BAl5As6 (Pmm2)

BAl5As6 was modelled from GaAl5As6 (Pmm2; itself made from AlAs by substitution) by replacing Ga by B.

The geometry is from PBEsol (VASP, 520 eV cutoff) under symmetry constraints. Single-point runs followed with the hybrid HSE06@PBE (GPAW). Values from the machine-learned potential SevenNet-0 follow a separate relaxation.

Computing times, on virtual CPUs of a shared server
Method | k-points | One run
PBEsol (VASP) | 7×2×5 | not given
HSE06@PBE (GPAW) | 4×1×3 | 46 s on 2 CPUs
SevenNet-0 | n/a | under 1 s on 1 CPU
One run is the wall time to compute the 12-atom cell from scratch, at fixed geometry with those k-points, plus any analysis of its bands, orbitals and charges, which differs between methods.

The crystal is orthorhombic (Pmm2). Its primitive cell in POSCAR format:
BAl5As6
1.0
3.8914 0 0
0 11.7917 0
0 0 5.5535
Al B As
5 1 6
Direct
0 0 0.0063
0 0.3482 0.9948
0 0.6518 0.9948
0.5 0.8234 0.5031
0.5 0.1766 0.5031
0.5 0.5 0.4841
0 0.1721 0.7649
0 0.5 0.6896
0.5 0.6448 0.2642
0 0.8279 0.7649
0.5 0 0.2658
0.5 0.3552 0.2642

Al has 4 As at 2.42 to 2.49 Å; B has 4 As at 2.10 to 2.26 Å.

Property | Method and value
Band gap (eV) | PBEsol gives 0.81, HSE06@PBE gives 1.60
Formation energy (eV/atom) | PBEsol gives −0.281, SevenNet-0 gives −0.330
Volume per atom (Å³) | PBEsol gives 21.24, SevenNet-0 gives 21.78
Bulk modulus (GPa) | SevenNet-0 gives 71
Harmonic-mean electron mass (m_e) | PBEsol gives 0.321
Harmonic-mean hole mass (m_e) | PBEsol gives 0.21

In PBEsol the gap is direct; the valence edge is mainly As p.

At 0 K, SevenNet-0 finds no imaginary vibration in a supercell of 48 atoms.